Computed properties of Sc3AuN (Pm-3m)

This crystal was built from Sc3InN (Pm-3m) by replacing In by Au.

We optimised the atoms and lattice with plane-wave LDA in Quantum ESPRESSO, keeping the symmetry. For comparison we relaxed it with the machine-learned potential PET-OMat-S.

Computing times, on virtual CPUs of a shared server
Method | k-points | One run
LDA (Quantum ESPRESSO) | 9×9×9 | 2 min on 1 CPU
revTPSS (VASP) | 9×9×9 | not given
PET-OMat-S | n/a | under 1 s on 1 CPU
One run is the wall time to compute the 5-atom cell from scratch, at fixed geometry with those k-points, plus any analysis of its bands, orbitals and charges, which differs between methods.

A machine-learned potential finds that this structure, once disturbed, distorts and gains at least 41 meV per atom. The density of states is a broadened average over interpolated bands, and can be 20% or more from the value at the Fermi level itself.

The crystal is cubic (Pm-3m). Its primitive cell in POSCAR format:
Sc3AuN
1.0
4.3038 0 0
0 4.3038 0
0 0 4.3038
N Sc Au
1 3 1
Direct
0.5 0.5 0.5
0.5 0.5 0
0.5 0 0.5
0 0.5 0.5
0 0 0

Formation energy (eV/atom): LDA gives −1.357, PET-OMat-S gives −1.177
Volume per atom (Å³): LDA gives 15.94, PET-OMat-S gives 17.12
Bulk modulus (GPa): LDA gives 140, PET-OMat-S gives 111
Density of states at E_F (states/eV per atom): LDA gives 1.32
Shear modulus (GPa): LDA gives 61, PET-OMat-S gives 58
Highest phonon at Γ (cm⁻¹): PET-OMat-S gives 432

It has no band gap in LDA, and the states at the Fermi level are mainly Sc d.

At 0 K, LDA in the program VASP finds no imaginary vibration at the zone centre, though PET-OMat-S finds it unstable, with imaginary vibration in a supercell of 40 atoms (down to 110i cm⁻¹).